Relaxed structures: ScInN2

In ScInN2, one In atom in 8 was replaced by Si, Co or Cd. All runs used one cell of 32 atoms, in which the atoms and the lattice relaxed.

Si substituting for In in ScInN2 (P4/mmm), 1 in 8, relaxed in PBEsol (VASP):
{"group": "I4mm", "cell": {"a": 9.026, "c": 9.198}, "sites": [["In", "2a", 0, 0, 0.4988], ["In", "4b", 0, 0.5, 0.4989], ["In", "8c", 0.2471, 0.2471, 0.9997], ["N", "2a", 0, 0, 0.2289], ["N", "2a", 0, 0, 0.7434], ["N", "4b", 0, 0.5, 0.2474], ["N", "8c", 0.2489, 0.2489, 0.7494], ["N", "8d", 0, 0.2159, 0.0004], ["N", "8d", 0, 0.2521, 0.4953], ["Sc", "8d", 0, 0.2435, 0.7518], ["Sc", "8d", 0, 0.2512, 0.2491], ["Si", "2a", 0, 0, 0.0265]]}

Co substituting for In in ScInN2 (P4/mmm), 1 in 8, relaxed in PBEsol (VASP):
{"group": "I4/mmm", "cell": {"a": 9.032, "c": 9.116}, "sites": [["Co", "2a", 0, 0, 0], ["In", "2b", 0, 0, 0.5], ["In", "4c", 0, 0.5, 0], ["In", "8h", 0.2497, 0.2497, 0], ["N", "4d", 0, 0.5, 0.25], ["N", "4e", 0, 0, 0.2364], ["N", "8f", 0.25, 0.25, 0.25], ["N", "8i", 0, 0.2351, 0], ["N", "8j", 0, 0.2497, 0.5], ["Sc", "16n", 0, 0.246, 0.242]]}

Cd substituting for In in ScInN2 (P4/mmm), 1 in 8, spin-polarized, relaxed in PBEsol (VASP):
{"group": "I4/mmm", "cell": {"a": 9.119, "c": 9.203}, "sites": [["Cd", "2a", 0, 0, 0], ["In", "2b", 0, 0, 0.5], ["In", "4c", 0, 0.5, 0], ["In", "8h", 0.2499, 0.2499, 0], ["N", "4d", 0, 0.5, 0.25], ["N", "4e", 0, 0, 0.2545], ["N", "8f", 0.25, 0.25, 0.25], ["N", "8i", 0, 0.2563, 0], ["N", "8j", 0, 0.2501, 0.5], ["Sc", "16n", 0, 0.2494, 0.2487]]}
